Computed properties of NaLa2TaS5O (P1)

NaLa2TaS5O was derived from NaLa2TaO6 (R3) by replacing 83.3% of the O by S in an ordered pattern.

Method
We optimised the atoms and lattice with plane-wave r2SCAN. We then ran the hybrid HSE06 on the result. For comparison we relaxed it with PBEsol.

Computing times, on virtual CPUs of a shared AMD EPYC server
Method | k-points | One run
r2SCAN | 6×6×6 | 1.7 min on 2 CPUs
PBEsol | 6×6×6 | 2.5 min on 1 CPU
HSE06 | 3×3×3 | 98 s on 1 CPU
Hartree-Fock+SOC | 3×3×3 | 8.3 min on 4 CPUs
One run is the wall time to compute the 10-atom cell from scratch, at fixed geometry with those k-points, plus any analysis of its bands, orbitals and charges, which differs between methods.

An atom moved by 0.9 Å as the cell relaxed, so its bonds may not be those that it was built with. The formation energy's elemental references include the S8 molecule.

Properties
Band gap (eV): r2SCAN gives 1.24, HSE06 gives 1.77, PBEsol gives 0.81
Formation energy (eV/atom): r2SCAN gives −2.102, PBEsol gives −1.863
Volume per atom (Å³): r2SCAN gives 22.44, PBEsol gives 21.67
Mean static permittivity: r2SCAN gives 24.2

In r2SCAN the gap is indirect; the valence edge is mainly S p; the conduction edge is mainly Ta d. Hartree-Fock typically makes a semiconductor's gap 5.9 eV too wide. Hartree-Fock+SOC in a DFT program disagrees on the band gap, giving 7.97 eV.

Stability
At 0 K, r2SCAN finds no imaginary vibration at the zone centre.

Structure
data_NaLa2TaS5O
_symmetry_space_group_name_H-M 'P1'
_symmetry_Int_Tables_number 1
_cell_length_a 6.272
_cell_length_b 6.697
_cell_length_c 6.799
_cell_angle_alpha 97.75
_cell_angle_beta 114.05
_cell_angle_gamma 113.17
loop_
_atom_site_label
_atom_site_fract_x
_atom_site_fract_y
_atom_site_fract_z
S1 0.8931 0.6396 0.1589
S2 0.4627 0.861 0.681
O1 0.2139 0.3737 0.3747
S3 0.5693 0.1526 0.2634
S4 0.8939 0.7083 0.6656
S5 0.1324 0.3437 0.7989
Na1 0.0025 0.038 0.0331
La1 0.5228 0.3052 0.6864
La2 0.4766 0.6884 0.2731
Ta1 0.0169 0.4815 0.4729